Relaxed structures: MoSeTe

In a sheet of MoSeTe, every Mo atom was replaced by Sn or W. Each began in the structure of MoSeTe, and the atoms and the in-plane lattice relaxed within its symmetry.

A sheet of SnSeTe, unstable to distortion according to a learned potential, relaxed in PBEsol (GPAW):
3
Lattice="3.6572 0 0 -1.8286 3.1672 0 0 0 16.5518" pbc="T T F"
Te 1.829 1.056 6.195
Sn 0 2.111 8.542
Se 1.829 1.056 10.218

A sheet of SnSeTe, held on the lattice of MoSeTe, relaxed in PBEsol (GPAW):
3
Lattice="3.3759 0 0 -1.6879 2.9236 0 0 0 16.4879" pbc="T T F"
Te 1.688 0.975 5.593
Sn 0 1.949 8.671
Se 1.688 0.975 10.595
